Relaxed structures: MoSi2

One point defect at a time was put into MoSi2: Si vacancy; H interstitial; C interstitial. The perfect cell has 27 atoms. Its lattice was held, and the atoms relaxed.

A neutral H interstitial in MoSi2 (I4/mmm), 27-atom cell, relaxed in PBEsol (GPAW):
{"group": "Imm2", "cell": {"a": 9.582, "b": 9.582, "c": 7.829}, "sites": [["H", "2a", 0, 0, 0.7162], ["Mo", "2b", 0, 0.5, 0.3319], ["Mo", "4c", 0.1667, 0, 0.8322], ["Mo", "4d", 0, 0.1671, 0.3331], ["Mo", "8e", 0.1667, 0.3334, 0.832], ["Si", "2b", 0, 0.5, 0.6664], ["Si", "2b", 0, 0.5, 0.9974], ["Si", "4c", 0.1659, 0, 0.1678], ["Si", "4c", 0.1681, 0, 0.4956], ["Si", "4d", 0, 0.1682, 0.9991], ["Si", "4d", 0, 0.1821, 0.6617], ["Si", "8e", 0.1664, 0.3334, 0.1668], ["Si", "8e", 0.1691, 0.3346, 0.4956]]}

A neutral C interstitial in MoSi2 (I4/mmm), 27-atom cell, relaxed in PBEsol (GPAW):
{"group": "Imm2", "cell": {"a": 9.582, "b": 9.582, "c": 7.829}, "sites": [["C", "2b", 0, 0.5, 0.331], ["Mo", "2a", 0, 0, 0.67], ["Mo", "4c", 0.1684, 0.5, 0.1614], ["Mo", "4d", 0, 0.3299, 0.6746], ["Mo", "8e", 0.166, 0.1665, 0.1711], ["Si", "2a", 0, 0, 0.0047], ["Si", "2a", 0, 0, 0.3367], ["Si", "4c", 0.1636, 0.5, 0.51], ["Si", "4c", 0.1649, 0.5, 0.8351], ["Si", "4d", 0, 0.3074, 0.3449], ["Si", "4d", 0, 0.3284, 0.0014], ["Si", "8e", 0.1683, 0.1644, 0.8358], ["Si", "8e", 0.1702, 0.166, 0.5077]]}
